Relaxed structures from a DFT study of interstitial Pt in Y2O3 (Ia-3)

They can include metastable forms and reference structures, such as a clean host or a free molecule. Learned potentials proposed many of the starting structures, and made any amorphous part.

A periodic cell (O96PtY64), relaxed in r2SCAN:
161
Lattice="-10.6087 -10.6087 0 -10.6087 0 -10.6087 0 -10.6087 -10.6087" pbc="T T T"
O -12.172 -12.003 -20.191
O -14.886 -14.428 -19.843
O -17.291 -16.952 -19.721
Y -13.612 -15.906 -18.564
Y -12.917 -10.608 -18.566
Pt -9.672 -10.607 -18.565
Y -15.911 -13.251 -18.226
Y -10.676 -7.862 -18.23
O -17.284 -14.862 -17.405
O -14.549 -11.647 -17.405
O -16.898 -19.685 -17.254
O -14.857 -17.391 -17.292
O -11.718 -12.158 -17.255
O -9.361 -9.294 -17.136
O -14.423 -14.534 -16.96
O -19.711 -17.218 -16.931
O -12.173 -9.214 -16.94
Y -13.252 -18.213 -15.911
Y -15.905 -15.902 -15.914
Y -18.561 -13.598 -15.915
Y -13.286 -12.932 -15.899
Y -10.68 -10.585 -15.824
Y -5.261 -10.606 -15.844
Y -7.951 -8.243 -15.839
O -12.102 -14.541 -14.865
O -9.13 -11.972 -14.866
O -14.432 -9.218 -14.863
O -14.396 -19.831 -14.848
O -17.381 -17.267 -14.846
O -11.644 -17.407 -14.538
O -16.948 -14.416 -14.54
O -14.887 -12.087 -14.534
O -9.552 -9.108 -14.453
O -11.654 -6.793 -14.526
O -14.524 -16.949 -14.421
O -19.833 -14.862 -14.413
O -9.229 -14.865 -14.425
O -12.009 -11.669 -14.38
O -6.67 -9.549 -14.396
Y -15.895 -18.553 -13.591
Y -10.607 -13.267 -13.603
Y -18.219 -15.912 -13.261
Y -12.907 -15.913 -13.261
Y -13.608 -10.598 -13.27
Y -3 -10.619 -13.253
Y -12.925 -5.304 -13.261
Y -8.301 -10.608 -13.243
Y -10.607 -18.559 -12.92
Y -15.895 -13.272 -12.931
Y -5.316 -13.27 -12.916
Y -10.614 -7.954 -12.896
O -12.009 -20.157 -12.142
O -9.228 -16.961 -12.097
O -14.524 -14.877 -12.101
O -20.161 -12.109 -12.068
O -17.279 -11.667 -12.126
O -6.684 -11.661 -12.1
O -11.991 -9.568 -12.098
O -9.225 -6.355 -12.109
O -11.644 -14.418 -11.984
O -9.569 -12.104 -11.983
O -14.859 -9.105 -11.999
O -4.278 -9.13 -11.989
O -6.339 -6.801 -11.982
O -11.653 -3.815 -11.996
O -12.102 -17.285 -11.658
O -17.381 -14.559 -11.675
O -6.81 -14.537 -11.652
O -14.395 -11.994 -11.674
O -3.823 -11.998 -11.659
O -12.116 -6.684 -11.651
O -9.119 -9.238 -11.622
Y -18.56 -12.974 -10.682
Y -15.869 -10.611 -10.678
Y -7.969 -18.241 -10.593
Y -10.605 -15.911 -10.611
Y -5.321 -15.914 -10.62
Y -13.252 -13.612 -10.611
Y -7.962 -12.914 -10.604
Y -10.613 -10.614 -10.604
Y -5.305 -10.618 -10.602
Y -13.256 -8.303 -10.611
Y -2.677 -8.285 -10.624
Y -7.952 -7.619 -10.607
Y -10.605 -5.322 -10.622
Y -5.297 -5.315 -10.609
Y -13.283 -3.013 -10.623
O -9.121 -14.525 -9.566
O -12.111 -11.991 -9.562
O -17.299 -9.206 -9.618
O -6.798 -9.234 -9.564
O -14.415 -6.676 -9.574
O -3.814 -6.683 -9.563
O -9.102 -3.998 -9.591
O -9.357 -1.311 -9.384
O -16.897 -12.141 -9.269
O -1.109 -9.059 -9.268
O -9.566 -17.381 -9.223
O -14.857 -14.435 -9.231
O -6.356 -12.106 -9.23
O -11.659 -9.117 -9.231
O -9.568 -6.822 -9.234
O -11.987 -14.877 -9.113
O -9.236 -11.65 -9.112
O -14.536 -9.574 -9.119
O -3.941 -9.57 -9.117
O -6.675 -6.355 -9.117
O -12.011 -4.304 -9.145
Y -10.611 -13.258 -8.3
Y -5.303 -7.965 -8.296
Y -15.871 -7.906 -8.321
Y -10.675 -2.745 -8.293
Y -8.296 -15.895 -7.952
Y -17.76 -10.609 -7.958
Y -12.921 -10.608 -7.957
Y -7.616 -10.608 -7.957
Y -8.296 -5.322 -7.962
Y -3.004 -5.31 -7.958
Y -10.611 -7.959 -7.613
Y -5.262 -2.703 -7.592
O -14.536 -11.643 -6.794
O -9.236 -9.567 -6.802
O -11.986 -6.339 -6.801
O -1.403 -6.303 -6.768
O -6.683 -4.265 -6.801
O -9.568 -14.394 -6.679
O -11.659 -12.099 -6.683
O -6.356 -9.111 -6.684
O -4.277 -6.789 -6.679
O -9.566 -3.835 -6.691
O -6.798 -11.983 -6.35
O -12.111 -9.225 -6.351
O -9.12 -6.691 -6.347
O -3.806 -3.932 -6.34
O -6.69 -1.402 -6.296
Y -10.605 -15.894 -5.291
Y -13.256 -12.914 -5.303
Y -10.613 -10.602 -5.309
Y -5.306 -10.599 -5.311
Y -7.962 -8.303 -5.309
Y -2.674 -7.594 -5.29
Y -10.606 -5.306 -5.303
Y -5.321 -5.303 -5.293
Y -7.97 -2.975 -5.321
O -9.119 -11.978 -4.292
O -6.81 -6.68 -4.261
O -1.507 -3.924 -4.262
O -9.569 -9.113 -3.93
O -6.364 -3.803 -3.93
O -4.251 -1.503 -3.914
O -11.991 -11.649 -3.815
O -6.684 -9.556 -3.813
O -3.944 -6.336 -3.802
Y -10.614 -13.262 -3.017
Y -5.316 -7.947 -2.997
Y -8.301 -10.609 -2.67
Y -7.619 -5.304 -2.652
O -3.944 -4.272 -1.503
O -6.364 -6.805 -1.375
O -9.13 -9.245 -1.047
Y -0.071 -0.022 -0.089

A periodic cell (O96PtY64, charge -2), relaxed in r2SCAN:
161
Lattice="-10.6087 -10.6087 0 -10.6087 0 -10.6087 0 -10.6087 -10.6087" pbc="T T T"
O -12.134 -11.989 -20.163
O -14.88 -14.441 -19.852
O -17.301 -16.979 -19.748
Y -13.583 -15.916 -18.598
Y -12.922 -10.618 -18.56
Y -15.895 -13.281 -18.23
Y -10.614 -7.988 -18.237
O -17.269 -14.9 -17.449
O -14.533 -11.667 -17.409
O -9.243 -9.592 -17.415
O -16.983 -19.726 -17.315
O -14.86 -17.423 -17.309
O -11.663 -12.106 -17.279
O -19.731 -17.324 -17.014
O -14.402 -14.546 -16.973
O -12.106 -9.246 -16.946
Y -18.536 -13.662 -15.957
Y -15.951 -21.2 -15.936
Y -13.263 -18.252 -15.923
Y -15.92 -15.927 -15.913
Y -10.613 -15.918 -15.908
Y -13.26 -12.924 -15.915
Y -15.913 -10.633 -15.902
Y -10.609 -10.622 -15.92
Y -7.971 -8.296 -15.919
O -14.54 -19.77 -14.882
O -17.413 -17.29 -14.903
O -12.103 -14.535 -14.868
O -9.119 -11.998 -14.861
O -14.413 -9.24 -14.873
O -19.745 -15.042 -14.662
O -11.673 -17.417 -14.55
O -11.663 -6.825 -14.562
O -16.927 -14.413 -14.526
O -14.842 -12.101 -14.541
O -9.575 -9.142 -14.547
O -14.536 -16.937 -14.428
O -9.236 -14.878 -14.405
O -11.982 -11.656 -14.414
O -6.711 -9.563 -14.411
Y -16.001 -18.476 -13.617
Y -10.612 -13.268 -13.605
Y -20.958 -13.568 -13.464
Y -12.908 -15.919 -13.267
Y -13.605 -10.616 -13.259
Y -8.311 -10.617 -13.256
Y -12.927 -5.318 -13.261
Y -3.35 -10.495 -13.168
Y -18.294 -15.802 -13.127
Y -10.659 -18.61 -12.955
Y -15.878 -13.27 -12.904
Y -5.34 -13.272 -12.891
Y -10.625 -7.991 -12.929
O -9.2 -6.571 -12.15
O -9.258 -16.976 -12.136
O -14.462 -14.882 -12.083
O -6.712 -11.65 -12.085
O -17.292 -11.648 -12.143
O -11.995 -9.603 -12.087
O -12.128 -20.088 -12.028
O -11.631 -14.422 -11.985
O -9.583 -12.125 -11.978
O -20.195 -11.948 -12.012
O -14.867 -9.117 -11.99
O -6.361 -6.736 -11.96
O -9.097 -3.935 -12.009
O -11.803 -3.84 -12.004
O -4.411 -9.011 -11.895
O -12.121 -17.285 -11.654
O -12.082 -6.691 -11.679
O -17.15 -14.479 -11.552
O -6.829 -14.549 -11.642
O -14.4 -11.989 -11.646
O -3.928 -11.984 -11.58
O -9.107 -9.302 -11.623
Y -18.659 -13.037 -10.73
Y -10.437 -5.178 -10.748
Y -7.982 -18.243 -10.639
Y -15.866 -15.915 -10.58
Y -10.618 -15.937 -10.631
Y -13.246 -13.61 -10.602
Y -7.98 -12.93 -10.606
Y -15.941 -10.645 -10.618
Y -10.613 -10.619 -10.599
Y -0.051 -10.615 -10.635
Y -13.248 -8.293 -10.622
Y -2.681 -8.271 -10.56
Y -7.958 -7.635 -10.608
Y -13.274 -2.991 -10.629
Y -5.361 -10.605 -10.544
O -9.126 -14.556 -9.594
O -17.421 -9.241 -9.594
O -14.428 -6.692 -9.583
O -12.106 -11.99 -9.549
O -6.814 -9.234 -9.519
O -3.781 -6.668 -9.489
O -9.076 -3.893 -9.358
O -9.575 -17.428 -9.256
O -9.528 -6.763 -9.253
O -14.826 -14.404 -9.19
O -16.948 -12.104 -9.227
O -6.366 -12.128 -9.226
O -11.65 -9.113 -9.241
O -1.076 -9.114 -9.214
O -11.979 -14.889 -9.118
O -9.233 -11.668 -9.092
O -14.54 -9.573 -9.119
O -3.947 -9.57 -9.081
O -6.66 -6.358 -9.09
O -11.969 -4.247 -9.146
O -9.272 -1.035 -9.148
Y -10.615 -13.284 -8.314
Y -15.92 -7.969 -8.314
Y -5.298 -7.945 -8.27
Y -10.61 -2.66 -8.281
Y -8.304 -15.938 -7.986
Y -18.247 -10.643 -8.006
Y -12.925 -10.605 -7.952
Y -7.59 -10.625 -7.951
Y -8.272 -5.298 -7.927
Y -2.988 -5.279 -7.917
Y -10.603 -7.907 -7.659
Y -5.296 -2.627 -7.607
O -9.176 -9.498 -6.882
O -9.565 -14.443 -6.753
O -14.523 -11.633 -6.76
O -1.392 -6.393 -6.834
O -11.986 -6.341 -6.803
O -6.652 -4.249 -6.768
O -11.645 -12.112 -6.68
O -6.313 -9.133 -6.673
O -4.277 -6.77 -6.655
O -9.581 -3.799 -6.615
O -6.767 -12.006 -6.375
O -12.06 -9.226 -6.388
O -6.816 -1.375 -6.354
O -9.121 -6.669 -6.339
O -3.772 -3.883 -6.289
Y -10.468 -10.615 -5.46
Y -10.623 -15.938 -5.363
Y -7.916 -8.264 -5.323
Y -2.658 -7.625 -5.309
Y -5.275 -5.268 -5.273
Y -7.96 -2.993 -5.296
Y -13.204 -12.882 -5.216
O -8.984 -12.026 -4.312
O -6.782 -6.661 -4.268
O -1.445 -3.951 -4.265
O -9.495 -9.059 -3.996
O -6.366 -3.808 -3.905
O -4.312 -1.47 -3.903
O -6.659 -9.547 -3.825
O -3.929 -6.367 -3.808
Pt -11.602 -11.195 -3.176
Y -5.298 -7.966 -2.997
Y -8.321 -10.606 -2.686
Y -7.628 -5.319 -2.652
O -3.983 -4.279 -1.518
O -6.364 -6.811 -1.389
O -9.175 -9.199 -1.069
Y -5.312 -5.318 -0.008

A periodic cell (O96PtY64, charge -3, atomic moments summing to 0.6 μB), relaxed in r2SCAN:
161
Lattice="-10.6087 -10.6087 0 -10.6087 0 -10.6087 0 -10.6087 -10.6087" pbc="T T T"
O -12.148 -12.009 -20.143
O -14.879 -14.448 -19.866
O -17.308 -16.989 -19.755
Y -13.58 -15.923 -18.605
Y -12.926 -10.629 -18.566
Y -15.899 -13.295 -18.241
Y -10.622 -8 -18.247
O -17.274 -14.913 -17.452
O -14.533 -11.686 -17.412
O -9.253 -9.601 -17.416
O -17.005 -19.726 -17.325
O -14.861 -17.44 -17.31
O -11.663 -12.115 -17.274
O -19.733 -17.334 -17.023
O -14.405 -14.556 -16.978
O -12.108 -9.258 -16.947
Y -18.546 -13.663 -15.953
Y -13.251 -18.293 -15.904
Y -15.918 -15.94 -15.916
Y -13.26 -12.937 -15.92
Y -15.908 -10.642 -15.907
Y -10.613 -10.632 -15.92
Y -5.361 -10.591 -15.941
Y -7.984 -8.302 -15.923
O -14.597 -19.764 -14.893
O -17.426 -17.294 -14.904
O -12.105 -14.538 -14.87
O -9.123 -12.01 -14.863
O -14.4 -9.253 -14.873
O -19.754 -15.034 -14.655
O -11.674 -17.405 -14.555
O -9.586 -9.152 -14.551
O -11.661 -6.838 -14.566
O -16.928 -14.418 -14.531
O -14.835 -12.113 -14.545
O -14.543 -16.945 -14.424
O -9.241 -14.885 -14.404
O -11.983 -11.667 -14.416
O -6.737 -9.566 -14.409
Y -16.013 -18.481 -13.616
Y -10.616 -13.28 -13.609
Y -20.979 -13.54 -13.42
Y -12.911 -15.929 -13.271
Y -13.605 -10.629 -13.259
Y -8.33 -10.626 -13.257
Y -12.924 -5.337 -13.264
Y -3.373 -10.507 -13.162
Y -18.302 -15.804 -13.129
Y -10.698 -18.682 -13
Y -15.871 -13.281 -12.909
Y -5.361 -13.278 -12.884
Y -10.63 -8.006 -12.93
O -17.259 -11.651 -12.152
O -9.202 -6.585 -12.156
O -9.269 -16.991 -12.146
O -14.46 -14.893 -12.081
O -6.741 -11.654 -12.082
O -11.996 -9.623 -12.089
O -12.155 -20.089 -11.987
O -11.63 -14.433 -11.99
O -9.597 -12.139 -11.978
O -20.108 -11.96 -12.003
O -14.865 -9.126 -11.994
O -6.367 -6.735 -11.955
O -11.791 -3.916 -11.995
O -9.093 -3.949 -11.993
O -4.433 -9.009 -11.881
O -12.135 -17.293 -11.663
O -12.084 -6.725 -11.68
O -6.843 -14.562 -11.641
O -17.141 -14.484 -11.555
O -14.392 -12 -11.644
O -9.111 -9.311 -11.621
O -3.998 -11.997 -11.548
Y -8.003 -18.26 -10.657
Y -18.645 -13.044 -10.72
Y -10.434 -5.193 -10.741
Y -13.259 -2.977 -10.68
Y -10.622 -15.961 -10.644
Y -15.864 -15.921 -10.58
Y -13.243 -13.626 -10.606
Y -7.992 -12.94 -10.604
Y -15.939 -10.65 -10.62
Y -10.617 -10.631 -10.596
Y -13.251 -8.308 -10.621
Y -7.958 -7.639 -10.607
Y -5.386 -10.606 -10.536
Y -2.682 -8.273 -10.55
O -9.136 -14.567 -9.598
O -17.429 -9.252 -9.604
O -14.433 -6.701 -9.587
O -12.111 -12.004 -9.55
O -6.831 -9.234 -9.506
O -3.782 -6.665 -9.478
O -9.582 -17.439 -9.261
O -11.646 -9.119 -9.256
O -9.52 -6.768 -9.256
O -9.071 -3.902 -9.348
O -14.828 -14.401 -9.188
O -16.942 -12.108 -9.222
O -6.386 -12.139 -9.222
O -1.081 -9.135 -9.21
O -11.971 -4.257 -9.151
O -11.983 -14.9 -9.121
O -9.242 -11.679 -9.091
O -14.543 -9.581 -9.116
O -3.958 -9.572 -9.074
O -6.658 -6.357 -9.091
O -9.286 -1.052 -9.147
Y -10.623 -13.292 -8.307
Y -15.928 -7.976 -8.319
Y -5.302 -7.945 -8.268
Y -10.616 -2.672 -8.284
Y -8.31 -15.947 -7.995
Y -18.266 -10.652 -8.019
Y -12.923 -10.612 -7.947
Y -7.602 -10.631 -7.942
Y -8.267 -5.304 -7.922
Y -2.991 -5.276 -7.911
Y -10.601 -7.909 -7.666
Y -5.29 -2.626 -7.597
O -9.161 -9.463 -6.897
O -9.566 -14.454 -6.757
O -14.53 -11.627 -6.755
O -1.396 -6.401 -6.836
O -11.989 -6.342 -6.801
O -6.649 -4.25 -6.767
O -11.648 -12.115 -6.672
O -6.293 -9.151 -6.68
O -4.279 -6.771 -6.652
O -9.581 -3.801 -6.614
O -6.763 -12.015 -6.373
O -12.061 -9.215 -6.438
O -6.835 -1.383 -6.363
O -9.121 -6.659 -6.338
O -3.777 -3.883 -6.282
Y -10.619 -15.941 -5.357
Y -10.459 -10.604 -5.441
Y -7.894 -8.25 -5.338
Y -2.657 -7.635 -5.312
Y -10.617 -5.317 -5.302
Y -5.274 -5.266 -5.267
Y -7.964 -3.005 -5.295
Y -13.198 -12.867 -5.173
O -8.988 -12.02 -4.311
O -6.77 -6.658 -4.266
O -1.452 -3.973 -4.271
O -9.411 -9.027 -4.005
O -6.377 -3.817 -3.904
O -4.367 -1.464 -3.9
O -6.63 -9.557 -3.832
O -3.928 -6.38 -3.814
Pt -11.68 -11.194 -3.183
Y -5.296 -7.975 -3.002
Y -8.306 -10.602 -2.689
Y -7.641 -5.338 -2.653
O -3.99 -4.29 -1.533
O -6.369 -6.826 -1.394
O -9.198 -9.213 -1.08
Y -0.096 -0.064 -0.088
Y -5.317 -5.326 -0.011

A periodic cell (O96PtY64, charge -1, atomic moments summing to 0.8 μB), relaxed in r2SCAN:
161
Lattice="-10.6087 -10.6087 0 -10.6087 0 -10.6087 0 -10.6087 -10.6087" pbc="T T T"
Y -10.588 -10.614 -21.175
O -12.111 -11.978 -20.165
O -14.879 -14.431 -19.842
O -17.296 -16.969 -19.736
Y -13.586 -15.908 -18.59
Y -12.923 -10.621 -18.564
Y -15.903 -13.279 -18.221
Y -10.612 -7.975 -18.237
O -17.286 -14.886 -17.429
O -14.536 -11.663 -17.413
O -9.24 -9.584 -17.423
O -16.977 -19.725 -17.314
O -14.865 -17.413 -17.304
O -11.663 -12.103 -17.28
O -19.737 -17.315 -17.006
O -14.413 -14.54 -16.965
O -12.102 -9.243 -16.96
Y -15.958 -21.203 -15.961
Y -13.266 -18.236 -15.92
Y -15.927 -15.914 -15.905
Y -18.558 -13.645 -15.947
Y -13.257 -12.925 -15.914
Y -15.904 -10.623 -15.904
Y -10.605 -10.621 -15.92
Y -7.976 -8.291 -15.92
O -14.532 -19.79 -14.905
O -17.418 -17.289 -14.894
O -12.099 -14.537 -14.869
O -9.114 -12 -14.867
O -14.406 -9.235 -14.871
O -11.659 -17.414 -14.552
O -19.754 -15.028 -14.646
O -9.571 -9.139 -14.552
O -11.664 -6.798 -14.56
O -16.943 -14.399 -14.526
O -14.84 -12.096 -14.544
O -14.535 -16.943 -14.427
O -9.228 -14.88 -14.405
O -11.977 -11.656 -14.416
O -6.702 -9.574 -14.422
Y -15.995 -18.484 -13.626
Y -10.608 -13.27 -13.607
Y -20.949 -13.571 -13.413
Y -12.903 -15.92 -13.27
Y -13.599 -10.615 -13.258
Y -8.315 -10.619 -13.259
Y -12.93 -5.313 -13.252
Y -3.35 -10.528 -13.217
Y -18.288 -15.813 -13.133
Y -10.6 -18.564 -12.967
Y -15.869 -13.275 -12.908
Y -5.337 -13.288 -12.891
Y -10.623 -7.989 -12.934
O -12.082 -20.177 -12.116
O -9.242 -16.96 -12.131
O -14.454 -14.887 -12.091
O -17.284 -11.655 -12.15
O -6.704 -11.655 -12.098
O -11.993 -9.597 -12.086
O -9.197 -6.57 -12.147
O -11.627 -14.435 -11.986
O -9.582 -12.126 -11.979
O -20.173 -11.944 -11.986
O -14.865 -9.115 -11.992
O -6.35 -6.759 -11.965
O -9.092 -3.941 -12
O -11.804 -3.836 -11.99
O -4.374 -9.049 -11.932
O -12.098 -17.325 -11.669
O -12.079 -6.685 -11.678
O -17.144 -14.491 -11.556
O -6.823 -14.544 -11.645
O -14.396 -11.989 -11.644
O -3.917 -11.985 -11.605
O -9.108 -9.302 -11.626
Y -18.636 -13.049 -10.717
Y -10.438 -5.184 -10.736
Y -7.962 -18.225 -10.628
Y -15.856 -15.931 -10.598
Y -10.613 -15.935 -10.62
Y -13.244 -13.615 -10.607
Y -7.981 -12.928 -10.609
Y -15.937 -10.636 -10.624
Y -10.613 -10.617 -10.602
Y -5.359 -10.619 -10.553
Y -13.248 -8.286 -10.625
Y -2.675 -8.291 -10.587
Y -7.953 -7.641 -10.611
Y -15.918 -5.313 -10.608
Y -13.269 -2.982 -10.615
O -9.129 -14.549 -9.587
O -17.417 -9.236 -9.59
O -14.425 -6.685 -9.576
O -12.109 -11.993 -9.535
O -6.803 -9.243 -9.531
O -3.757 -6.702 -9.523
O -9.069 -3.898 -9.354
O -9.569 -17.424 -9.253
O -9.523 -6.764 -9.257
O -14.825 -14.424 -9.203
O -16.946 -12.107 -9.236
O -6.368 -12.127 -9.223
O -11.653 -9.111 -9.241
O -1.069 -9.104 -9.241
O -11.975 -14.887 -9.117
O -9.236 -11.666 -9.091
O -14.539 -9.57 -9.118
O -3.936 -9.576 -9.108
O -6.646 -6.362 -9.098
O -11.97 -4.246 -9.139
O -9.254 -1.046 -9.121
Y -10.614 -13.277 -8.307
Y -15.916 -7.961 -8.313
Y -5.296 -7.954 -8.284
Y -10.608 -2.673 -8.273
Y -8.306 -15.929 -7.979
Y -18.235 -10.635 -8
Y -12.93 -10.598 -7.963
Y -7.592 -10.623 -7.958
Y -8.261 -5.309 -7.929
Y -2.983 -5.302 -7.945
Y -10.605 -7.891 -7.673
Y -5.309 -2.643 -7.636
O -9.185 -9.497 -6.878
O -14.532 -11.654 -6.787
O -1.391 -6.382 -6.83
O -11.988 -6.338 -6.802
O -6.649 -4.252 -6.776
O -9.57 -14.432 -6.745
O -6.312 -9.131 -6.685
O -4.268 -6.779 -6.671
O -11.651 -12.099 -6.632
O -9.572 -3.803 -6.617
O -6.787 -11.992 -6.352
O -12.072 -9.215 -6.39
O -6.813 -1.383 -6.363
O -9.12 -6.673 -6.344
O -3.768 -3.904 -6.312
Y -10.485 -10.55 -5.472
Y -10.621 -15.926 -5.357
Y -13.26 -12.938 -5.287
Y -7.899 -8.254 -5.333
Y -2.651 -7.623 -5.308
Y -10.605 -5.305 -5.303
Y -5.287 -5.288 -5.287
Y -7.957 -3 -5.297
O -9.111 -12.022 -4.284
O -6.777 -6.66 -4.269
O -1.436 -3.885 -4.239
O -9.477 -9.046 -4
O -6.349 -3.808 -3.915
O -4.265 -1.494 -3.926
O -6.655 -9.548 -3.829
O -3.927 -6.356 -3.816
Pt -11.439 -11.005 -2.955
Y -5.292 -7.962 -2.997
Y -8.298 -10.591 -2.671
Y -7.615 -5.311 -2.655
O -3.978 -4.278 -1.505
O -6.353 -6.803 -1.388
O -9.151 -9.189 -1.065

A periodic cell (O96PtY64, charge +1, atomic moments summing to 1 μB), relaxed in r2SCAN:
161
Lattice="-10.6087 -10.6087 0 -10.6087 0 -10.6087 0 -10.6087 -10.6087" pbc="T T T"
Y -15.922 -15.91 -21.198
O -12.107 -11.986 -20.18
O -14.874 -14.413 -19.828
O -17.299 -16.954 -19.71
Y -13.603 -15.906 -18.557
Y -12.932 -10.622 -18.576
Y -15.927 -13.26 -18.218
Y -10.592 -7.986 -18.247
O -17.313 -14.86 -17.408
O -14.548 -11.65 -17.408
O -9.228 -9.576 -17.399
O -16.976 -19.697 -17.291
O -14.868 -17.397 -17.291
O -11.66 -12.103 -17.294
O -19.739 -17.285 -16.954
O -14.434 -14.53 -16.956
O -12.109 -9.253 -16.968
Y -15.938 -21.169 -15.906
Y -13.261 -18.204 -15.911
Y -15.926 -15.904 -15.915
Y -10.597 -15.905 -15.903
Y -18.59 -13.601 -15.923
Y -13.269 -12.918 -15.918
Y -15.92 -10.617 -15.912
Y -10.616 -10.608 -15.914
Y -7.972 -8.289 -15.906
O -14.421 -19.817 -14.863
O -17.421 -17.276 -14.872
O -12.105 -14.533 -14.882
O -9.121 -11.971 -14.871
O -14.437 -9.226 -14.864
O -11.643 -17.403 -14.533
O -16.988 -14.407 -14.542
O -14.877 -12.103 -14.538
O -9.578 -9.115 -14.534
O -11.662 -6.809 -14.528
O -14.543 -16.943 -14.423
O -19.89 -14.87 -14.432
O -9.247 -14.85 -14.411
O -11.998 -11.646 -14.425
O -6.697 -9.538 -14.41
Y -15.923 -18.543 -13.605
Y -10.625 -13.251 -13.607
Y -18.247 -15.903 -13.271
Y -12.921 -15.91 -13.269
Y -13.61 -10.613 -13.262
Y -8.3 -10.604 -13.258
Y -3.02 -10.583 -13.241
Y -12.884 -5.314 -13.147
Y -5.292 -13.302 -12.973
Y -10.622 -18.569 -12.907
Y -15.929 -13.257 -12.926
Y -10.603 -7.966 -12.912
O -11.997 -20.175 -12.094
O -9.25 -16.972 -12.084
O -14.548 -14.864 -12.124
O -6.676 -11.678 -12.133
O -17.297 -11.647 -12.087
O -11.995 -9.563 -12.102
O -9.241 -6.343 -12.101
O -11.658 -14.417 -12.004
O -20.179 -12.109 -11.98
O -9.567 -12.099 -11.99
O -14.873 -9.113 -11.983
O -4.28 -9.115 -11.988
O -6.371 -6.788 -11.995
O -11.649 -3.807 -11.976
O -17.428 -14.528 -11.659
O -6.792 -14.527 -11.655
O -14.43 -11.98 -11.661
O -3.825 -12.005 -11.67
O -12.115 -17.292 -11.65
O -9.114 -9.231 -11.649
O -12.083 -6.693 -11.616
Y -7.96 -18.232 -10.594
Y -15.932 -15.903 -10.63
Y -10.608 -15.912 -10.622
Y -13.269 -13.595 -10.637
Y -18.56 -12.906 -10.602
Y -7.957 -12.912 -10.612
Y -15.911 -10.602 -10.608
Y -10.612 -10.61 -10.616
Y -5.314 -10.628 -10.629
Y -0.005 -10.606 -10.604
Y -13.263 -8.3 -10.599
Y -2.66 -8.314 -10.619
Y -7.963 -7.609 -10.618
Y -10.603 -5.297 -10.595
Y -13.276 -2.989 -10.593
O -9.12 -14.528 -9.573
O -12.116 -11.977 -9.572
O -17.405 -9.232 -9.561
O -6.798 -9.229 -9.574
O -14.419 -6.673 -9.565
O -3.843 -6.709 -9.603
O -9.129 -3.908 -9.579
O -14.888 -14.424 -9.277
O -9.566 -17.407 -9.233
O -11.975 -14.87 -9.175
O -16.936 -12.096 -9.222
O -6.354 -12.095 -9.235
O -11.634 -9.094 -9.233
O -1.055 -9.125 -9.236
O -9.565 -6.782 -9.231
O -9.237 -11.648 -9.119
O -14.532 -9.551 -9.126
O -3.94 -9.574 -9.122
O -6.693 -6.343 -9.115
O -11.989 -4.255 -9.112
O -9.228 -1.037 -9.113
Y -10.63 -13.252 -8.307
Y -5.325 -7.967 -8.33
Y -15.913 -7.947 -8.297
Y -10.62 -2.64 -8.301
Y -2.933 -5.346 -8.087
Y -8.315 -15.906 -7.962
Y -18.22 -10.6 -7.952
Y -12.896 -10.559 -7.974
Y -7.619 -10.609 -7.97
Y -8.327 -5.282 -8.006
Y -10.602 -7.937 -7.613
Y -5.25 -2.597 -7.643
O -1.363 -6.417 -6.869
O -6.681 -4.199 -6.878
O -14.539 -11.54 -6.792
O -9.235 -9.559 -6.807
O -11.964 -6.331 -6.797
O -9.603 -14.424 -6.688
O -11.605 -12.014 -6.7
O -6.345 -9.089 -6.673
O -4.327 -6.722 -6.664
O -9.562 -3.799 -6.689
O -3.34 -3.643 -6.707
O -6.818 -11.974 -6.352
O -6.779 -1.365 -6.351
O -12.091 -9.199 -6.342
O -9.043 -6.659 -6.342
Y -5.839 -5.523 -5.396
Y -13.223 -12.69 -5.308
Y -10.592 -10.579 -5.302
Y -8.005 -8.371 -5.294
Y -2.631 -7.67 -5.311
Y -0.017 -5.329 -5.336
Y -7.992 -2.941 -5.318
Pt -3.32 -4.889 -5.128
O -9.119 -11.984 -4.251
O -1.534 -3.867 -4.246
O -6.965 -6.789 -4.12
O -6.428 -3.887 -3.972
O -9.576 -9.127 -3.906
O -4.284 -1.446 -3.931
O -11.965 -11.593 -3.785
O -6.685 -9.595 -3.798
O -3.945 -6.36 -3.779
Y -10.605 -13.235 -2.981
Y -5.333 -7.991 -2.956
Y -8.305 -10.617 -2.633
Y -7.674 -5.291 -2.58
O -3.922 -4.276 -1.47
O -6.354 -6.797 -1.35
O -9.122 -9.236 -1.034
